Monoclinic MgPbBeSnTe4 from first principles

This crystal was built from Pb2CdSnTe4 (P2/m) by replacing 50% of the Pb by Mg in an ordered pattern, then replacing Cd by Be.

Method
We optimised the atoms and lattice with plane-wave r2SCAN in our DFT code, keeping the symmetry. For comparison we relaxed it with PBEsol (our DFT code), the machine-learned potential PET-MAD-S 1.6 and SG4 (VASP).

Computing times, on virtual CPUs of a shared AMD EPYC server
Method | k-points | One run
r2SCAN (our DFT code) | 5×9×5 | 1.9 min on 1 CPU
PBEsol (our DFT code) | 5×9×5 | 59 s on 1 CPU
SG4 (VASP) | 5×9×5 | not given
revTPSS (VASP) | 5×9×5 | not given
HSE06 (VASP) | 3×5×3 | not given
PET-MAD-S 1.6 | n/a | under 1 s on 1 CPU
One run is the wall time to compute the 8-atom cell from scratch, at fixed geometry with those k-points, plus any analysis of its bands, orbitals and charges, which differs between methods.

A machine-learned potential finds that this structure, once disturbed, distorts and gains at least 104 meV per atom. SG4 is a GGA for solids, built on the semiclassical atom's expansion to fourth order.

Structure
{"space_group": "P2/m (No. 10)", "abc_angstrom": [7.423, 4.244, 7.524], "angles": [90, 108.78, 90], "sites": [["Be", "1e", 0.5, 0.5, 0], ["Sn", "1g", 0.5, 0, 0.5], ["Te", "2m", 0.7206, 0, 0.2076], ["Te", "2n", 0.2557, 0.5, 0.2169], ["Mg", "1a", 0, 0, 0], ["Pb", "1f", 0, 0.5, 0.5]]}

Mg has 6 Te at 2.96 to 2.97 Å; Be has 6 Te at 2.80 to 2.82 Å; Sn has 6 Te at 3.14 Å.

Properties
Property | r2SCAN | PBEsol | PET-MAD-S 1.6 | SG4
Formation energy (eV/atom) | −0.344 | −0.293 | −0.367 | −0.288
Volume per atom (Å³) | 28.05 | 27.02 | 27.93 | 26.67
Bulk modulus (GPa) | n/a | 51 | 47 | n/a
Shear modulus (GPa) | n/a | 25 | 22 | n/a
Debye temperature from elasticity (K) | n/a | 212 | 203 | n/a
Highest TO phonon at Γ (cm⁻¹) | 212 | 224 | 216 | n/a

It has no band gap in r2SCAN.

Stability
At 0 K, r2SCAN finds it unstable, with imaginary vibration at the zone centre (down to 170i cm⁻¹).